Computed properties of SnZn2Sb2 (I4cm)

The starting structure is a calculated one from the Alexandria database (agm002193085).

We optimised the atoms and lattice with plane-wave PBEsol, keeping the symmetry. We then ran the hybrid HSE06 on the result. For comparison we relaxed it with the machine-learned potential PET-MAD-S 1.6.

Computing times, on virtual CPUs of a shared AMD EPYC server
Method | k-points | One run
PBEsol | 6×6×6 | 62 s on 1 CPU
r2SCAN | 6×6×6 | 53 s on 1 CPU
HSE06 | 6×6×6 | 80 s on 8 CPUs
HISS | 6×6×6 | 67 s on 8 CPUs
PET-MAD-S 1.6 | n/a | under 1 s on 1 CPU
One run is the wall time to compute the 10-atom cell from scratch, at fixed geometry with those k-points, plus any analysis of its bands, orbitals and charges, which differs between methods.

PBEsol: This metal's shear constants change too much with the k-mesh or smearing to give. HSE06 tends to make a metal's bands too wide and its moments too large, so a GGA is often nearer to measurement. The density of states is a broadened average over interpolated bands, and can be 20% or more from the value at the Fermi level itself.

data_SnZn2Sb2
_symmetry_space_group_name_H-M 'I4cm'
_symmetry_Int_Tables_number 108
_cell_length_a 8.304
_cell_length_b 8.304
_cell_length_c 7.134
_cell_angle_alpha 90
_cell_angle_beta 90
_cell_angle_gamma 90
loop_
_atom_site_label
_atom_site_fract_x
_atom_site_fract_y
_atom_site_fract_z
Zn1 0.3866 0.1134 0.0016
Sn1 0 0 0.0137
Sb1 0.1791 0.3209 0.1523

At 0 K, PBEsol finds a vibration that is very soft or unstable. In PBEsol it is unstable against its elements.

Property | Method and value
Formation energy (eV/atom) | PBEsol gives 0.052, PET-MAD-S 1.6 gives 0.024
Volume per atom (Å³) | PBEsol gives 24.60, PET-MAD-S 1.6 gives 25.61
Bulk modulus (GPa) | PBEsol gives 50, PET-MAD-S 1.6 gives 51
Density of states at E_F (states/eV per atom) | PBEsol gives 0.24, HSE06 gives 0.17
Highest phonon at Γ (cm⁻¹) | PBEsol gives 203, PET-MAD-S 1.6 gives 209

It has no band gap in PBEsol. It has none in HSE06 or HISS either. With 8×8×8 k-points in place of 6×6×6, PBEsol gives a density of states at E_F of 0.27 states/eV per atom.